Relaxed structures: YZn

In YZn, one Zn atom in 16 was replaced by Li, Al or Ga. All runs used one cell of 32 atoms, in which the atoms and the lattice relaxed.

Li substituting for Zn in YZn (Pm-3m), 1 in 16, relaxed in r2SCAN (VASP):
{"group": "Fm-3m", "cell": {"a": 14.296}, "sites": [["Li", "4a", 0, 0, 0], ["Y", "32f", 0.1242, 0.1242, 0.3758], ["Y", "32f", 0.1274, 0.1274, 0.1274], ["Zn", "4b", 0, 0, 0.5], ["Zn", "8c", 0.25, 0.25, 0.25], ["Zn", "24d", 0, 0.25, 0.25], ["Zn", "24e", 0, 0, 0.2451]]}

Li substituting for Zn in YZn (Pm-3m), 1 in 16, relaxed in PBEsol (Quantum ESPRESSO):
{"group": "Fm-3m", "cell": {"a": 14.091}, "sites": [["Li", "4a", 0, 0, 0], ["Y", "32f", 0.1244, 0.1244, 0.3756], ["Y", "32f", 0.1271, 0.1271, 0.1271], ["Zn", "4b", 0, 0, 0.5], ["Zn", "8c", 0.25, 0.25, 0.25], ["Zn", "24d", 0, 0.25, 0.25], ["Zn", "24e", 0, 0, 0.2465]]}

Al substituting for Zn in YZn (Pm-3m), 1 in 16, relaxed in r2SCAN (VASP):
{"group": "Fm-3m", "cell": {"a": 14.276}, "sites": [["Al", "4a", 0, 0, 0], ["Y", "32f", 0.1244, 0.1244, 0.3756], ["Y", "32f", 0.1262, 0.1262, 0.1262], ["Zn", "4b", 0, 0, 0.5], ["Zn", "8c", 0.25, 0.25, 0.25], ["Zn", "24d", 0, 0.25, 0.25], ["Zn", "24e", 0, 0, 0.2483]]}

Al substituting for Zn in YZn (Pm-3m), 1 in 16, relaxed in PBEsol (Quantum ESPRESSO):
{"group": "Fm-3m", "cell": {"a": 14.078}, "sites": [["Al", "4a", 0, 0, 0], ["Y", "32f", 0.1244, 0.1244, 0.3756], ["Y", "32f", 0.1261, 0.1261, 0.1261], ["Zn", "4b", 0, 0, 0.5], ["Zn", "8c", 0.25, 0.25, 0.25], ["Zn", "24d", 0, 0.25, 0.25], ["Zn", "24e", 0, 0, 0.248]]}

Ga substituting for Zn in YZn (Pm-3m), 1 in 16, relaxed in r2SCAN (VASP):
{"group": "Fm-3m", "cell": {"a": 14.265}, "sites": [["Ga", "4a", 0, 0, 0], ["Y", "32f", 0.125, 0.125, 0.375], ["Y", "32f", 0.125, 0.125, 0.125], ["Zn", "4b", 0, 0, 0.5], ["Zn", "8c", 0.25, 0.25, 0.25], ["Zn", "24d", 0, 0.25, 0.25], ["Zn", "24e", 0, 0, 0.252]]}

Ga substituting for Zn in YZn (Pm-3m), 1 in 16, relaxed in PBEsol (Quantum ESPRESSO):
{"group": "Fm-3m", "cell": {"a": 14.07}, "sites": [["Ga", "4a", 0, 0, 0], ["Y", "32f", 0.1249, 0.1249, 0.3751], ["Y", "32f", 0.1251, 0.1251, 0.1251], ["Zn", "4b", 0, 0, 0.5], ["Zn", "8c", 0.25, 0.25, 0.25], ["Zn", "24d", 0, 0.25, 0.25], ["Zn", "24e", 0, 0, 0.251]]}
